Relaxed structures: PtTe2

In PtTe2, every Te atom was replaced by S or Se. Each began in the structure of PtTe2, and the atoms and the lattice relaxed within its symmetry.

PtSe2 (P-3m1), relaxed in rev-vdW-DF2 (CP2K):
{"group": "P-3m1", "cell": {"a": 3.789, "c": 5.125}, "sites": [["Pt", "1a", 0, 0, 0], ["Se", "2d", "1/3", "2/3", 0.2552]]}
